Relaxed structures: Ba6AgN

One point defect at a time was put into Ba6AgN: N vacancy; Ba vacancy; B interstitial. The perfect cell has 32 atoms. Its lattice was held, and the atoms relaxed.

Ba6AgN (R-3), relaxed in PBEsol:
{"group": "R-3", "cell": {"a": 7.466, "c": 21.547}, "sites": [["Ag", "3a", 0, 0, 0], ["Ba", "18f", 0.0058, 0.2994, 0.4245], ["N", "3b", 0, 0, 0.5]]}

A neutral N vacancy in Ba6AgN (R-3), 32-atom cell, relaxed in PBEsol:
{"group": "R-3", "cell": {"a": 14.931, "c": 21.547}, "sites": [["Ag", "3a", 0, 0, 0], ["Ag", "9e", 0, 0.5, 0], ["Ba", "18f", 0.0018, 0.3485, 0.5727], ["Ba", "18f", 0.0091, 0.8408, 0.5842], ["Ba", "18f", 0.0206, 0.1823, 0.7584], ["Ba", "18f", 0.0217, 0.8327, 0.9113], ["N", "9d", 0, 0.5, 0.5]]}

A neutral N vacancy in Ba6AgN (R-3), 32-atom cell, relaxed in r2SCAN:
{"group": "R-3", "cell": {"a": 15.336, "c": 22.136}, "sites": [["Ag", "3a", 0, 0, 0], ["Ag", "9e", 0, 0.5, 0], ["Ba", "18f", 0.0017, 0.6532, 0.4289], ["Ba", "18f", 0.0102, 0.8415, 0.5861], ["Ba", "18f", 0.0206, 0.1841, 0.7598], ["Ba", "18f", 0.0263, 0.8361, 0.9116], ["N", "9d", 0, 0.5, 0.5]]}

A neutral Ba vacancy in Ba6AgN (R-3), 32-atom cell, relaxed in PBEsol:
31
Lattice="7.4656 -4.3103 7.1825 -7.4656 -4.3103 7.1825 0 -8.6206 -7.1825" pbc="T T T"
Ba -1.402 -10.884 -1.963
Ba 2.709 -8.766 -1.908
Ba -1.216 -6.309 -1.867
Ba -2.397 -8.587 1.944
Ba 4.846 -13.248 1.956
Ba -2.596 -13.087 2.05
Ba -6.482 -10.694 1.978
Ba 1.048 -10.506 1.968
Ba 1.496 -2.15 1.976
Ba 5.118 -8.789 2.103
Ba -2.542 -4.201 2.052
Ba 1.265 -6.818 2.191
N -0.328 -8.561 3.332
N -3.567 -14.956 3.734
N 7.201 -8.704 3.708
Ba 2.732 -13.25 5.088
Ba -1.383 -14.927 5.224
Ba -1.083 -6.732 5.194
Ba -4.827 -4.149 5.196
Ba -0.379 -10.243 5.32
Ba 6.014 -6.912 5.319
Ba 2.743 -3.948 5.258
Ba -5.303 -8.68 5.377
Ag 3.081 -9.702 6.595
Ag 7.38 -4.455 7.046
Ag -3.299 -10.748 7.127
Ag 0.074 -4.399 7.275
Ba 1.718 -6.805 8.823
Ba -2.532 -8.3 9.198
Ba 0.965 -11.18 9.271
N 3.664 -6.583 10.686

A neutral B interstitial in Ba6AgN (R-3), 32-atom cell, relaxed in PBEsol:
33
Lattice="7.4656 -4.3103 7.1825 -7.4656 -4.3103 7.1825 0 -8.6206 -7.1825" pbc="T T T"
Ag -0.002 -8.621 -7.15
Ba -1.468 -10.747 -2.081
Ba 2.571 -8.83 -2.083
Ba -1.107 -6.29 -2.088
Ba 1.31 -10.607 1.636
Ba -2.374 -8.758 1.633
Ba 1.068 -6.49 1.632
Ba 4.761 -13.246 1.811
Ba -6.385 -10.437 1.811
Ba 1.619 -2.182 1.813
Ba -2.58 -13.088 2.041
Ba 5.159 -8.619 2.038
Ba -2.58 -4.156 2.041
N -7.442 -8.637 3.548
B 0.002 -8.617 3.479
N 3.731 -15.059 3.55
N 3.707 -2.166 3.552
N 0.004 -8.616 4.801
Ba 2.673 -13.098 5.082
Ba -5.211 -8.7 5.08
Ba 2.535 -4.067 5.082
Ba -1.608 -15.149 5.285
Ba 6.46 -6.747 5.284
Ba -4.854 -3.968 5.285
Ba -0.952 -10.911 5.438
Ba 2.469 -8.297 5.438
Ba -1.509 -6.646 5.442
Ag -3.665 -10.776 7.129
Ag 3.701 -10.718 7.13
Ag -0.031 -4.366 7.137
Ba 1.128 -10.978 9.235
Ba -2.607 -8.421 9.24
Ba 1.475 -6.471 9.239

A neutral B interstitial in Ba6AgN (R-3), 32-atom cell, relaxed in r2SCAN:
33
Lattice="7.6679 -4.4271 7.3785 -7.6679 -4.4271 7.3785 0 -8.8542 -7.3785" pbc="T T T"
Ba -1.534 -11.062 -2.162
Ba 2.678 -9.078 -2.156
Ba -1.145 -6.427 -2.163
Ag -0.001 -0.002 0.004
Ba 1.389 -10.867 1.667
Ba -2.437 -9.046 1.658
Ba 1.052 -6.639 1.663
Ba 4.927 -13.656 1.861
Ba -6.62 -10.728 1.863
Ba 1.692 -2.186 1.865
Ba -2.612 -13.493 2.109
Ba 5.327 -8.794 2.104
Ba -2.719 -4.275 2.103
B 0 -8.849 3.558
N -7.653 -8.864 3.66
N 3.82 -2.222 3.666
N 0.001 -8.848 4.865
Ba 2.771 -13.434 5.199
Ba -5.347 -8.972 5.198
Ba 2.574 -4.162 5.204
Ba -1.693 -15.588 5.427
Ba 6.682 -6.956 5.425
Ba -4.987 -4.024 5.422
Ba -0.984 -11.163 5.628
Ba 2.5 -8.55 5.623
Ba -1.51 -6.84 5.628
Ag -3.797 -11.067 7.336
Ag 3.816 -11.039 7.33
Ag -0.021 -4.45 7.339
Ba 1.19 -11.313 9.512
Ba -2.719 -8.656 9.518
Ba 1.529 -6.599 9.511
N 3.829 -6.627 11.038
